Relaxed structures: Pd6Ag5Sn

One point defect at a time was put into Pd6Ag5Sn: Ag-on-Pd antisite (next to 6 Ag, 4 Pd and 2 Sn); Sn-on-Ag antisite (next to 2 Ag, 8 Pd and 2 Sn). The perfect cell has 24 atoms. Its lattice was held, and the atoms relaxed.

A neutral Ag-on-Pd antisite (next to 6 Ag, 4 Pd and 2 Sn) in Pd6Ag5Sn (P2/m), 24-atom cell, relaxed in r2SCAN:
24
Lattice="-4.6847 6.0246 0.0334 -4.6847 -6.0246 0.0334 3.6015 0 6.8861" pbc="T T T"
Ag -4.685 -4.58 0.033
Pd -4.685 -1.628 0.033
Ag -2.4 -0.004 0.019
Pd -4.685 1.566 0.033
Pd -4.685 4.529 0.033
Sn -6.957 3.056 0.052
Pd -1.972 1.529 2.243
Pd -6.656 -1.537 2.288
Pd -1.976 -1.5 2.273
Ag -4.313 0.004 2.347
Pd -6.666 1.533 2.277
Ag -4.3 -3.017 2.412
Ag 0.392 -0.009 2.375
Ag -4.316 3.014 2.409
Ag -1.468 -3.017 4.541
Ag -1.452 3.014 4.544
Ag -6.16 -0.009 4.578
Ag -1.455 0.004 4.606
Pd -3.792 -1.5 4.68
Pd 0.888 -1.537 4.665
Pd -3.796 1.529 4.71
Pd 0.899 1.533 4.676
Ag -3.367 -0.004 6.934
Sn 1.189 3.056 6.901

A neutral Ag-on-Pd antisite (next to 6 Ag, 4 Pd and 2 Sn) in Pd6Ag5Sn (P2/m), 24-atom cell, relaxed in PBEsol:
24
Lattice="-4.6702 5.9141 -0.0275 -4.6702 -5.9141 -0.0275 3.6799 0 6.8767" pbc="T T T"
Ag -4.67 -4.485 -0.027
Pd -4.67 -1.567 -0.027
Ag -2.378 -0.002 -0.013
Pd -4.67 1.515 -0.027
Sn -6.944 2.994 -0.04
Pd -4.67 4.444 -0.027
Pd -6.605 -1.502 2.199
Pd -1.938 -1.471 2.241
Pd -6.613 1.497 2.193
Pd -1.937 1.496 2.219
Ag -4.26 -2.96 2.323
Ag -4.268 0.003 2.271
Ag 0.418 -0.008 2.344
Ag -4.276 2.958 2.321
Ag -1.401 -2.96 4.499
Ag -6.079 -0.008 4.477
Ag -1.385 2.958 4.501
Pd -3.722 -1.471 4.581
Pd 0.945 -1.502 4.622
Ag -1.392 0.003 4.551
Pd -3.724 1.496 4.603
Pd 0.952 1.497 4.629
Ag -3.282 -0.002 6.835
Sn 1.283 2.994 6.862

A neutral Sn-on-Ag antisite (next to 2 Ag, 8 Pd and 2 Sn) in Pd6Ag5Sn (P2/m), 24-atom cell, relaxed in r2SCAN:
{"group": "C2/m", "cell": {"a": 9.37, "b": 12.049, "c": 7.771, "beta": 117.2}, "sites": [["Ag", "2b", 0, 0.5, 0], ["Ag", "4i", 0.155, 0.5, 0.658], ["Ag", "4i", 0.1601, 0, 0.6588], ["Ag", "8j", 0.1564, 0.247, 0.6555], ["Pd", "8j", 0.0865, 0.1253, 0.3163], ["Pd", "8j", 0.0868, 0.3735, 0.3285], ["Pd", "8j", 0.2426, 0.1269, 0.002], ["Sn", "2a", 0, 0, 0], ["Sn", "4g", 0, 0.2615, 0]]}

A neutral Sn-on-Ag antisite (next to 2 Ag, 8 Pd and 2 Sn) in Pd6Ag5Sn (P2/m), 24-atom cell, relaxed in PBEsol:
{"group": "C2/m", "cell": {"a": 9.341, "b": 11.828, "c": 7.799, "beta": 118.49}, "sites": [["Ag", "2b", 0, 0.5, 0], ["Ag", "4i", 0.1559, 0.5, 0.6591], ["Ag", "4i", 0.1605, 0, 0.6605], ["Ag", "8j", 0.157, 0.2473, 0.6573], ["Pd", "8j", 0.0867, 0.1253, 0.3195], ["Pd", "8j", 0.0871, 0.374, 0.3304], ["Pd", "8j", 0.2435, 0.1263, 0.0021], ["Sn", "2a", 0, 0, 0], ["Sn", "4g", 0, 0.2616, 0]]}
